Ga7BP8 (Pm)

This crystal was modelled from Ga7AlAs8 (Pm; itself made from GaAs by substitution) by replacing Al by B, then replacing As by P.

Method
Structure relaxed by r2SCAN in our DFT code. Also run on that structure: the hybrid HSE06@PBE (GPAW). Relaxed separately: PBEsol (our DFT code).

Computing times, on virtual CPUs of a shared Intel Xeon (Granite Rapids) server
Method | k-points | One run
r2SCAN (our DFT code) | 4×3×4 | 3.8 min on 1 CPU
PBEsol (our DFT code) | 4×3×4 | 2.2 min on 1 CPU
GLLB-SC (GPAW) | 4×3×4 | not given
HSE06@PBE (GPAW) | 2×2×2 | not given
One run is the wall time to compute the 16-atom cell from scratch, at fixed geometry with those k-points, plus any analysis of its bands, orbitals and charges, which differs between methods.

The formation energy's elemental references include orthorhombic P.

Structure
The crystal is monoclinic (Pm). Its primitive cell in POSCAR format:
Ga7BP8
1.0
-6.1991 0 0.001
0 7.5328 0
0.001 0 -6.506
B Ga P
1 7 8
Direct
0.996 0.5 0.6678
0.0011 0.2624 0.1665
0.4998 0.2608 0.8277
0.4994 0.5 0.3481
0.0011 0.7376 0.1665
0.4998 0.7392 0.8277
0.0013 0 0.6641
0.5017 0 0.3314
0.3795 0.2534 0.1661
0.8832 0.2802 0.8168
0.3254 0.5 0.6673
0.8815 0.5 0.3771
0.3795 0.7466 0.1661
0.8832 0.7198 0.8168
0.3814 0 0.6698
0.8784 0 0.3203

Stability
At 0 K, r2SCAN finds no imaginary vibration at the zone centre.

Properties
Property | Method and value
Band gap (eV) | r2SCAN gives 1.31, HSE06@PBE gives 1.77, PBEsol gives 0.92
Formation energy (eV/atom) | r2SCAN gives −0.452, PBEsol gives −0.352
Volume per atom (Å³) | r2SCAN gives 18.99, PBEsol gives 18.81
Bulk modulus (GPa) | PBEsol gives 91

In r2SCAN the gap is direct; the valence edge is mainly P p. The tight-binding model GFN1-xTB disagrees on the volume per atom, giving 21.05 Å³.